Relaxed structures: Al5PAs4

One point defect at a time was put into Al5PAs4: As-on-Al antisite (site 3 of 5); P vacancy. The perfect cell has 40 atoms. Its lattice was held, and the atoms relaxed.

A neutral As-on-Al antisite (site 3 of 5) in Al5PAs4 (R3m), 40-atom cell, relaxed in PBEsol (GPAW):
{"group": "R3m", "cell": {"a": 7.979, "c": 48.868}, "sites": [["Al", "3a", 0, 0, 0.0018], ["Al", "3a", 0, 0, 0.4004], ["Al", "3a", 0, 0, 0.5999], ["Al", "3a", 0, 0, 0.7983], ["Al", "9b", 0.0012, 0.5006, 0.4016], ["Al", "9b", 0.0027, 0.5013, 0.6008], ["Al", "9b", 0.1671, 0.3341, 0.3339], ["Al", "9b", 0.1676, 0.3353, 0.1309], ["Al", "9b", 0.1681, 0.3361, 0.533], ["As", "3a", 0, 0, 0.0519], ["As", "3a", 0, 0, 0.199], ["As", "3a", 0, 0, 0.2525], ["As", "3a", 0, 0, 0.65], ["As", "3a", 0, 0, 0.8487], ["As", "9b", 0.0021, 0.501, 0.6509], ["As", "9b", 0.1669, 0.3339, 0.5831], ["As", "9b", 0.1674, 0.3347, 0.3841], ["As", "9b", 0.1743, 0.3487, 0.1811], ["P", "3a", 0, 0, 0.4488], ["P", "9b", 0.0005, 0.5003, 0.4502]]}

A neutral P vacancy in Al5PAs4 (R3m), 40-atom cell, spin-polarized, relaxed in PBEsol (GPAW):
{"group": "R3m", "cell": {"a": 7.979, "c": 48.868}, "sites": [["Al", "3a", 0, 0, 0.1018], ["Al", "3a", 0, 0, 0.2984], ["Al", "3a", 0, 0, 0.5006], ["Al", "3a", 0, 0, 0.6965], ["Al", "3a", 0, 0, 0.9128], ["Al", "9b", 0.0019, 0.5009, 0.6989], ["Al", "9b", 0.0036, 0.5018, 0.9007], ["Al", "9b", 0.0065, 0.5032, 0.5024], ["Al", "9b", 0.1676, 0.3352, 0.6291], ["Al", "9b", 0.1677, 0.3354, 0.4329], ["As", "3a", 0, 0, 0.1531], ["As", "3a", 0, 0, 0.349], ["As", "3a", 0, 0, 0.5509], ["As", "3a", 0, 0, 0.7476], ["As", "9b", 0.0028, 0.5014, 0.7496], ["As", "9b", 0.0158, 0.5079, 0.5532], ["As", "9b", 0.1673, 0.3347, 0.4835], ["As", "9b", 0.1693, 0.3386, 0.68], ["P", "9b", 0.0022, 0.5011, 0.9493]]}
